Relaxed structures: Zn3P2

One point defect at a time was put into Zn3P2: P vacancy (site 3 of 3); H interstitial; Li interstitial. The perfect cell has 40 atoms. Its lattice was held, and the atoms relaxed.

A neutral P vacancy (site 3 of 3) in Zn3P2 (P42/nmc), 40-atom cell, relaxed in PBE:
{"group": "C2", "cell": {"a": 11.485, "b": 11.485, "c": 11.432, "beta": 90.0}, "sites": [["P", "2a", 0, 0.2515, 0], ["P", "2a", 0, 0.7449, 0], ["P", "2b", 0, 0.2448, 0.5], ["P", "4c", 0.0021, 0.9921, 0.7464], ["P", "4c", 0.0032, 0.5061, 0.2605], ["P", "4c", 0.2451, 0.5002, 0.9967], ["P", "4c", 0.2462, 0.7503, 0.7486], ["P", "4c", 0.2468, 0.0015, 0.4943], ["P", "4c", 0.2493, 0.751, 0.2566], ["Zn", "4c", 0.093, 0.6266, 0.414], ["Zn", "4c", 0.1062, 0.1069, 0.1102], ["Zn", "4c", 0.1069, 0.8933, 0.8967], ["Zn", "4c", 0.1074, 0.3865, 0.6089], ["Zn", "4c", 0.1169, 0.8653, 0.3676], ["Zn", "4c", 0.121, 0.6246, 0.8499], ["Zn", "4c", 0.1343, 0.3874, 0.1586], ["Zn", "4c", 0.1354, 0.1392, 0.3824], ["Zn", "4c", 0.1361, 0.1127, 0.6486], ["Zn", "4c", 0.1384, 0.3589, 0.8837], ["Zn", "4c", 0.1392, 0.8566, 0.6059], ["Zn", "4c", 0.1433, 0.6432, 0.1152]]}

A neutral H interstitial in Zn3P2 (P42/nmc), 40-atom cell, relaxed in PBE:
41
Lattice="8.1211 0 0 0 8.1211 0 0 0 11.432" pbc="T T T"
P 5.995 2.084 0.062
P 2.088 6.093 0.054
P 6.102 6.122 0.055
P 1.796 2.005 0.164
Zn 6.454 0.085 1.239
Zn 1.89 4.094 1.342
Zn 6.426 4.092 1.277
Zn 1.823 8.097 1.407
Zn 4.121 2.047 1.728
Zn 4.17 6.083 1.753
P 4.043 0.006 2.86
P 0.044 4.038 2.875
P 4.055 4.061 2.907
P 8.104 8.073 2.912
Zn 0.051 2.006 4.021
Zn 0.045 6.049 4.081
Zn 5.894 4.038 4.435
Zn 5.864 8.089 4.408
Zn 2.328 4.12 4.528
Zn 2.33 8.12 4.488
P 1.975 2.03 5.728
P 6.14 1.986 5.708
P 6.136 6.08 5.704
P 2.003 6.14 5.782
Zn 4.073 2.525 6.724
Zn 4.096 5.81 6.926
Zn 8.102 2.357 7.035
Zn 8.116 5.868 7.054
Zn 6.142 8.093 7.327
Zn 2.005 0.133 7.436
P 4.083 8.03 8.474
P 8.107 0.063 8.612
P 4.045 4.02 8.577
P 8.109 4.083 8.649
Zn 4.626 1.87 9.623
Zn 2.031 4.392 9.701
Zn 6.066 4.462 9.683
Zn 8.009 1.908 10.152
Zn 0.054 6.576 10.322
Zn 4.081 6.581 10.288
H 2.788 1.786 10.574

A neutral Li interstitial in Zn3P2 (P42/nmc), 40-atom cell, relaxed in PBE:
41
Lattice="8.1211 0 0 0 8.1211 0 0 0 11.432" pbc="T T T"
P 6.066 2.123 0.039
P 6.066 6.099 0.039
P 2.069 2.105 0.051
P 2.069 6.117 0.051
Zn 6.414 0.05 1.196
Zn 6.381 4.111 1.346
Zn 1.832 0.05 1.422
Zn 1.781 4.111 1.39
Zn 4.116 2.104 1.721
Zn 4.116 6.117 1.721
P 4.052 0.05 2.843
P 8.077 0.05 2.878
P 4.057 4.111 2.919
P 8.117 4.111 2.954
Zn 8.084 2.059 4.072
Zn 8.084 6.163 4.072
Zn 2.293 0.05 4.439
Zn 5.812 0.05 4.452
Zn 2.274 4.111 4.492
Zn 5.791 4.111 4.556
P 1.981 2.055 5.739
P 1.981 6.166 5.739
P 6.108 2.041 5.776
P 6.108 6.181 5.776
Zn 4.035 2.396 6.931
Zn 4.035 5.826 6.931
Zn 8.118 2.363 7.049
Zn 8.118 5.858 7.049
Zn 2.013 0.05 7.324
Zn 6.114 0.05 7.423
P 0.016 0.05 8.649
P 4.053 0.05 8.57
P 4.041 4.111 8.59
P 0.003 4.111 8.671
Zn 2.048 4.111 9.831
Zn 6.063 4.111 9.776
Li 2.06 0.05 10.063
Zn 4.107 1.896 10.123
Zn 4.107 6.325 10.123
Zn 8.095 1.896 10.211
Zn 8.095 6.325 10.211
